Relaxed structures: SiGe

In SiGe, one Si atom in 18 was replaced by Al or In. All runs used one cell of 36 atoms, in which the atoms and the lattice relaxed.

SiGe (P3m1), relaxed in PBE (GPAW):
{"group": "P3m1", "cell": {"a": 3.954, "c": 6.519}, "sites": [["Ge", "1b", "1/3", "2/3", 0.1249], ["Ge", "1c", "2/3", "1/3", 0.6247], ["Si", "1b", "1/3", "2/3", 0.4992], ["Si", "1c", "2/3", "1/3", 0.9992]]}

Al substituting for Si in SiGe (P3m1), 1 in 18, relaxed in PBE (GPAW):
{"group": "R3m", "cell": {"a": 11.881, "c": 19.598}, "sites": [["Al", "3a", 0, 0, 0.8896], ["Ge", "3a", 0, 0, 0.016], ["Ge", "3a", 0, 0, 0.3473], ["Ge", "3a", 0, 0, 0.6812], ["Ge", "9b", 0.2208, 0.4416, 0.5125], ["Ge", "9b", 0.2214, 0.4429, 0.8483], ["Ge", "9b", 0.2219, 0.4439, 0.1807], ["Ge", "18c", 0.0012, 0.3341, 0.6801], ["Si", "3a", 0, 0, 0.2224], ["Si", "3a", 0, 0, 0.5561], ["Si", "9b", 0.2212, 0.4424, 0.3888], ["Si", "9b", 0.2215, 0.1107, 0.0573], ["Si", "9b", 0.222, 0.4441, 0.0557], ["Si", "18c", 0.0004, 0.335, 0.2222]]}

In substituting for Si in SiGe (P3m1), 1 in 18, relaxed in PBE (GPAW):
{"group": "R3m", "cell": {"a": 11.919, "c": 19.666}, "sites": [["Ge", "3a", 0, 0, 0.0218], ["Ge", "3a", 0, 0, 0.3473], ["Ge", "3a", 0, 0, 0.6813], ["Ge", "9b", 0.2163, 0.4326, 0.5103], ["Ge", "9b", 0.221, 0.442, 0.8488], ["Ge", "9b", 0.2219, 0.4437, 0.1807], ["Ge", "18c", 0.0015, 0.3347, 0.6799], ["In", "3a", 0, 0, 0.8904], ["Si", "3a", 0, 0, 0.2223], ["Si", "3a", 0, 0, 0.5561], ["Si", "9b", 0.2207, 0.4413, 0.3875], ["Si", "9b", 0.2218, 0.4435, 0.7249], ["Si", "9b", 0.2221, 0.4442, 0.0557], ["Si", "18c", 0.0005, 0.332, 0.5556]]}
